Relaxed structures: YInAl4N6

In YInAl4N6, one Al atom in 12 (site 1 of 2) was replaced by Sc or Ge. All runs used one cell of 36 atoms, in which the atoms and the lattice relaxed.

YInAl4N6 (Cm), relaxed in r2SCAN:
{"group": "Cm", "cell": {"a": 5.695, "b": 9.943, "c": 5.146, "beta": 90.05}, "sites": [["Al", "4b", 0.16, 0.1752, 0.9933], ["Al", "4b", 0.3367, 0.3283, 0.4884], ["In", "2a", 0.1843, 0.5, 0.9818], ["N", "2a", 0.2189, 0.5, 0.4087], ["N", "2a", 0.2974, 0, 0.9293], ["N", "4b", 0.1409, 0.194, 0.3571], ["N", "4b", 0.351, 0.3146, 0.8566], ["Y", "2a", 0.3222, 0, 0.4655]]}

YInAl4N6 (Cm), relaxed in PBEsol:
{"group": "Cm", "cell": {"a": 5.697, "b": 9.941, "c": 5.139, "beta": 90.09}, "sites": [["Al", "4b", 0.1603, 0.1748, 0.9928], ["Al", "4b", 0.3368, 0.3285, 0.4882], ["In", "2a", 0.1832, 0.5, 0.9821], ["N", "2a", 0.2164, 0.5, 0.408], ["N", "2a", 0.2983, 0, 0.9263], ["N", "4b", 0.1422, 0.1927, 0.3581], ["N", "4b", 0.3503, 0.3153, 0.8574], ["Y", "2a", 0.323, 0, 0.4666]]}

YInAl4N6 (Cm), relaxed in r2SCAN+rVV10:
{"group": "Cm", "cell": {"a": 5.686, "b": 9.928, "c": 5.136, "beta": 90.05}, "sites": [["Al", "4b", 0.1601, 0.1752, 0.9932], ["Al", "4b", 0.3367, 0.3283, 0.4884], ["In", "2a", 0.1843, 0.5, 0.9816], ["N", "2a", 0.2189, 0.5, 0.4088], ["N", "2a", 0.2975, 0, 0.9293], ["N", "4b", 0.1408, 0.194, 0.3571], ["N", "4b", 0.351, 0.3146, 0.8566], ["Y", "2a", 0.3221, 0, 0.4655]]}

YInAl4N6 (Cm), relaxed in HSE06:
{"group": "Cm", "cell": {"a": 5.689, "b": 9.93, "c": 5.134, "beta": 90.06}, "sites": [["Al", "4b", 0.1602, 0.1752, 0.993], ["Al", "4b", 0.3365, 0.3284, 0.4882], ["In", "2a", 0.1845, 0.5, 0.9823], ["N", "2a", 0.2177, 0.5, 0.4079], ["N", "2a", 0.2989, 0, 0.9286], ["N", "4b", 0.1411, 0.1935, 0.3577], ["N", "4b", 0.3505, 0.3152, 0.8571], ["Y", "2a", 0.3222, 0, 0.4652]]}

Sc substituting for Al (site 1 of 2) in YInAl4N6 (Cm), 1 in 12, relaxed in r2SCAN:
36
Lattice="-5.7413 -0.006 -5.1687 -2.8718 -5.0078 5.1642 -2.8675 5.0123 5.1709" pbc="T T T"
Al -6.672 -1.729 -2.524
Al -6.706 1.669 -2.519
Y -3.868 -0.018 -2.424
N -7.395 -0.034 -2.125
Al -7.693 -3.275 0
Al -4.804 -1.738 0.009
Al -7.7 3.238 0.036
In -7.566 0.009 0.075
In -1.802 -0.001 0.092
Al -4.834 1.714 0.067
N -4.011 -0.01 0.4
N -6.593 -1.862 0.615
N -6.605 1.849 0.754
Al -3.759 -3.287 2.631
Al -3.807 3.288 2.634
Sc -6.693 -1.714 2.678
Al -6.697 1.768 2.654
Y -9.67 -0.02 2.754
Y -3.874 0.03 2.77
N -7.455 0.128 3.11
N -2.022 -3.099 3.294
N -4.948 1.969 3.319
N -2.076 3.028 3.324
N -7.785 3.132 3.304
N -7.874 -3.207 3.374
N -4.787 -1.926 3.361
Al -4.787 -1.749 5.222
Al -4.824 1.77 5.201
In -7.574 0.025 5.292
N -9.789 -0.015 5.535
N -4.037 0.018 5.542
N -3.71 -3.157 5.917
N -6.595 -1.86 5.874
N -6.595 1.871 5.901
N -3.725 3.156 5.909
N -7.319 0.011 8.211

Sc substituting for Al (site 1 of 2) in YInAl4N6 (Cm), 1 in 12, relaxed in PBEsol:
36
Lattice="-5.7432 -0.0064 -5.1593 -2.8703 -5.0044 5.1517 -2.8663 5.0103 5.1596" pbc="T T T"
Al -6.672 -1.726 -2.516
Al -6.706 1.667 -2.514
Y -3.865 -0.014 -2.426
N -7.406 -0.033 -2.116
Al -7.693 -3.278 0.002
Al -4.803 -1.734 0.012
Al -7.699 3.24 0.036
In -7.572 0.008 0.077
In -1.809 -0.002 0.09
Al -4.832 1.711 0.067
N -4.006 -0.009 0.411
N -6.597 -1.857 0.616
N -6.609 1.841 0.745
Al -3.76 -3.287 2.625
Al -6.695 1.764 2.647
Al -3.806 3.289 2.628
Sc -6.691 -1.709 2.671
Y -9.664 -0.02 2.74
Y -3.87 0.031 2.76
N -7.464 0.123 3.1
N -2.016 -3.108 3.282
N -4.787 -1.911 3.343
N -4.94 1.955 3.305
N -2.068 3.04 3.31
N -7.777 3.141 3.291
N -7.862 -3.208 3.354
Al -4.787 -1.743 5.21
Al -4.821 1.765 5.191
In -7.579 0.024 5.275
N -9.783 -0.014 5.533
N -4.031 0.018 5.542
N -3.714 -3.162 5.897
N -6.597 -1.851 5.855
N -6.597 1.863 5.881
N -3.728 3.161 5.893
N -7.332 0.013 8.195

Sc substituting for Al (site 1 of 2) in YInAl4N6 (Cm), 1 in 12, relaxed in r2SCAN+rVV10:
36
Lattice="-5.7327 -0.0061 -5.157 -2.8676 -5.0006 5.1525 -2.8633 5.0053 5.1595" pbc="T T T"
Al -6.662 -1.726 -2.517
Al -6.696 1.665 -2.513
Y -3.86 -0.017 -2.418
N -7.385 -0.034 -2.121
Al -7.681 -3.271 0.001
Al -4.797 -1.735 0.011
Al -7.688 3.233 0.037
In -7.556 0.009 0.077
In -1.799 -0.002 0.093
Al -4.827 1.711 0.068
N -4.003 -0.009 0.398
N -6.583 -1.86 0.615
N -6.595 1.845 0.752
Al -3.753 -3.282 2.625
Al -6.688 1.766 2.648
Al -3.801 3.283 2.628
Sc -6.683 -1.711 2.674
Y -9.657 -0.021 2.748
Y -3.869 0.032 2.764
N -7.445 0.129 3.102
N -2.019 -3.095 3.287
N -4.941 1.968 3.311
N -2.074 3.022 3.316
N -7.773 3.128 3.297
N -7.863 -3.202 3.366
N -4.78 -1.923 3.352
Al -4.78 -1.746 5.21
Al -4.817 1.768 5.19
In -7.564 0.025 5.281
N -9.774 -0.015 5.522
N -4.031 0.019 5.529
N -3.704 -3.152 5.903
N -6.585 -1.856 5.859
N -6.585 1.868 5.887
N -3.72 3.151 5.895
N -7.306 0.012 8.192

Sc substituting for Al (site 1 of 2) in YInAl4N6 (Cm), 1 in 12, relaxed in HSE06:
36
Lattice="-5.7355 -0.0058 -5.1562 -2.8687 -5.0018 5.1517 -2.8641 5.0054 5.1577" pbc="T T T"
Al -6.667 -1.725 -2.516
Al -6.699 1.665 -2.512
Y -3.865 -0.021 -2.416
N -7.393 -0.033 -2.116
Al -7.684 -3.271 0.002
Al -4.8 -1.737 0.011
Al -7.69 3.234 0.036
In -7.557 0.009 0.072
In -1.8 -0.001 0.089
Al -4.829 1.711 0.068
N -3.999 -0.01 0.401
N -6.589 -1.854 0.615
N -6.601 1.839 0.748
Al -3.757 -3.284 2.627
Al -6.691 1.761 2.647
Al -3.804 3.285 2.627
Sc -6.686 -1.712 2.673
Y -9.658 -0.018 2.749
Y -3.868 0.03 2.764
N -7.451 0.123 3.103
N -2.02 -3.099 3.284
N -4.782 -1.918 3.349
N -4.94 1.961 3.307
N -2.071 3.03 3.311
N -7.776 3.128 3.293
N -7.861 -3.207 3.361
Al -4.78 -1.746 5.21
Al -4.818 1.767 5.189
In -7.565 0.026 5.276
N -9.77 -0.015 5.525
N -4.024 0.018 5.533
N -3.709 -3.16 5.899
N -6.591 -1.85 5.855
N -6.591 1.861 5.884
N -3.724 3.158 5.89
N -7.319 0.011 8.195

Ge substituting for Al (site 1 of 2) in YInAl4N6 (Cm), 1 in 12, relaxed in r2SCAN:
36
Lattice="-5.733 0.0031 -5.1639 -2.8516 -4.9959 5.1504 -2.8503 4.9874 5.143" pbc="T T T"
Al -6.667 1.741 -2.554
Al -6.662 -1.722 -2.545
Y -3.902 -0.044 -2.398
N -7.29 0.016 -2.139
Al -7.691 -3.255 0.022
Al -4.794 -1.762 0.027
Al -7.672 3.252 0.013
In -7.525 0.025 0.08
In -1.806 -0.002 0.108
Al -4.805 1.747 0.051
N -4.068 -0.007 0.335
N -6.557 1.898 0.729
N -6.559 -1.893 0.751
Al -3.796 -3.292 2.618
Ge -6.642 -1.726 2.616
Al -6.628 1.705 2.607
Al -3.787 3.273 2.621
Y -9.604 0.025 2.735
Y -3.824 0.005 2.741
N -7.313 -0.033 3.028
N -7.758 -3.04 3.299
N -2.078 -3.029 3.319
N -4.928 -1.937 3.303
N -4.896 1.917 3.29
N -7.788 2.994 3.306
N -2.04 3.075 3.296
Al -4.8 -1.737 5.206
Al -4.796 1.74 5.172
In -7.531 -0.006 5.293
N -9.771 0.004 5.489
N -4.036 -0.003 5.496
N -3.693 -3.101 5.886
N -6.55 -1.885 5.883
N -6.548 1.872 5.884
N -3.689 3.1 5.88
N -7.341 -0.009 8.16

Ge substituting for Al (site 1 of 2) in YInAl4N6 (Cm), 1 in 12, relaxed in PBEsol:
36
Lattice="-5.7348 0.0028 -5.1574 -2.8529 -4.994 5.1441 -2.8512 4.9854 5.1368" pbc="T T T"
Al -6.664 -1.718 -2.542
Al -6.668 1.739 -2.548
Y -3.899 -0.044 -2.401
N -7.305 0.016 -2.129
Al -7.693 -3.257 0.025
Al -4.794 -1.757 0.029
Al -7.674 3.254 0.016
In -7.536 0.025 0.078
In -1.813 -0.002 0.103
Al -4.804 1.741 0.054
N -4.058 -0.007 0.353
N -6.567 -1.88 0.743
N -6.565 1.885 0.722
Al -3.798 -3.294 2.616
Ge -6.645 -1.721 2.614
Al -6.629 1.699 2.604
Al -3.788 3.273 2.619
Y -9.604 0.026 2.727
Y -3.819 0.003 2.731
N -7.333 -0.033 3.029
N -7.752 -3.053 3.29
N -2.072 -3.039 3.31
N -4.922 -1.922 3.295
N -4.889 1.9 3.279
N -7.782 3.005 3.296
N -2.033 3.089 3.287
Al -4.8 -1.732 5.202
Al -4.796 1.734 5.167
In -7.542 -0.006 5.284
N -9.769 0.003 5.502
N -4.027 -0.003 5.509
N -3.701 -3.111 5.874
N -6.557 -1.875 5.871
N -6.554 1.862 5.872
N -3.695 3.108 5.866
N -7.359 -0.01 8.155

Ge substituting for Al (site 1 of 2) in YInAl4N6 (Cm), 1 in 12, relaxed in r2SCAN+rVV10:
36
Lattice="-5.7241 0.0032 -5.1539 -2.8466 -4.9884 5.1399 -2.8452 4.9795 5.1322" pbc="T T T"
Al -6.652 -1.719 -2.541
Al -6.656 1.739 -2.549
Y -3.898 -0.045 -2.393
N -7.277 0.016 -2.135
Al -7.678 -3.249 0.022
Al -4.787 -1.76 0.028
Al -7.66 3.247 0.012
In -7.512 0.025 0.08
In -1.805 -0.001 0.109
Al -4.797 1.744 0.052
N -4.062 -0.008 0.333
N -6.549 -1.891 0.749
N -6.546 1.896 0.727
Al -3.791 -3.288 2.613
Ge -6.631 -1.723 2.611
Al -6.617 1.701 2.601
Al -3.781 3.268 2.616
Y -9.586 0.026 2.729
Y -3.817 0.004 2.736
N -7.3 -0.033 3.022
N -7.746 -3.035 3.292
N -2.076 -3.023 3.312
N -4.919 -1.935 3.296
N -4.888 1.914 3.282
N -7.777 2.986 3.299
N -2.037 3.071 3.288
Al -4.791 -1.734 5.195
Al -4.787 1.736 5.161
In -7.519 -0.006 5.282
N -9.752 0.004 5.475
N -4.026 -0.003 5.483
N -3.686 -3.097 5.873
N -6.539 -1.881 5.87
N -6.537 1.867 5.871
N -3.682 3.096 5.866
N -7.33 -0.01 8.144

Ge substituting for Al (site 1 of 2) in YInAl4N6 (Cm), 1 in 12, relaxed in HSE06:
36
Lattice="-5.7282 0.0029 -5.1536 -2.8464 -4.9901 5.1368 -2.8441 4.9804 5.1287" pbc="T T T"
Al -6.661 1.738 -2.551
Al -6.658 -1.719 -2.543
Y -3.901 -0.046 -2.386
N -7.29 0.016 -2.135
Al -7.677 -3.253 0.019
Al -4.79 -1.761 0.027
Al -7.662 3.248 0.01
In -7.507 0.02 0.071
In -1.806 0.001 0.109
Al -4.801 1.743 0.052
N -4.057 -0.008 0.331
N -6.554 1.888 0.723
N -6.551 -1.891 0.751
Al -3.793 -3.29 2.612
Ge -6.635 -1.726 2.61
Al -6.62 1.7 2.599
Al -3.784 3.272 2.614
Y -9.587 0.022 2.726
Y -3.818 0.005 2.736
N -7.306 -0.037 3.026
N -7.747 -3.04 3.286
N -2.073 -3.031 3.305
N -4.92 -1.928 3.29
N -4.887 1.911 3.274
N -7.778 2.99 3.291
N -2.035 3.078 3.281
Al -4.789 -1.732 5.192
Al -4.786 1.736 5.157
In -7.519 -0.005 5.273
N -9.742 0.002 5.471
N -4.013 -0.002 5.48
N -3.686 -3.105 5.866
N -6.545 -1.871 5.861
N -6.541 1.858 5.864
N -3.686 3.105 5.857
N -7.337 -0.009 8.149
